Relaxed structures: DyCoGa5

One point defect at a time was put into DyCoGa5: Ga vacancy (12-fold site); Ga vacancy (3-fold site); Dy vacancy. The perfect cell has 28 atoms. Its lattice was held, and the atoms relaxed.

DyCoGa5 (P4/mmm), spin-polarized, relaxed in PBEsol:
{"group": "P4/mmm", "cell": {"a": 4.144, "c": 6.698}, "sites": [["Co", "1b", 0, 0, 0.5], ["Dy", "1a", 0, 0, 0], ["Ga", "1c", 0.5, 0.5, 0], ["Ga", "4i", 0, 0.5, 0.3085]]}

DyCoGa5 (P4/mmm), spin-polarized, relaxed in r2SCAN:
{"group": "P4/mmm", "cell": {"a": 4.177, "c": 6.742}, "sites": [["Co", "1b", 0, 0, 0.5], ["Dy", "1a", 0, 0, 0], ["Ga", "1c", 0.5, 0.5, 0], ["Ga", "4i", 0, 0.5, 0.3108]]}

A neutral Ga vacancy (12-fold site) in DyCoGa5 (P4/mmm), 28-atom cell, spin-polarized, relaxed in PBEsol:
{"group": "I4/mmm", "cell": {"a": 8.288, "c": 13.396}, "sites": [["Co", "8f", 0.25, 0.25, 0.25], ["Dy", "8h", 0.2496, 0.2496, 0], ["Ga", "2b", 0, 0, 0.5], ["Ga", "4c", 0, 0.5, 0], ["Ga", "16n", 0, 0.2439, 0.1538], ["Ga", "16n", 0, 0.2517, 0.3456]]}

A neutral Ga vacancy (12-fold site) in DyCoGa5 (P4/mmm), 28-atom cell, spin-polarized, relaxed in r2SCAN:
{"group": "I4/mmm", "cell": {"a": 8.355, "c": 13.484}, "sites": [["Co", "8f", 0.25, 0.25, 0.25], ["Dy", "8h", 0.2493, 0.2493, 0.5], ["Ga", "2a", 0, 0, 0], ["Ga", "4c", 0, 0.5, 0], ["Ga", "16n", 0, 0.2439, 0.3448], ["Ga", "16n", 0, 0.2522, 0.1553]]}
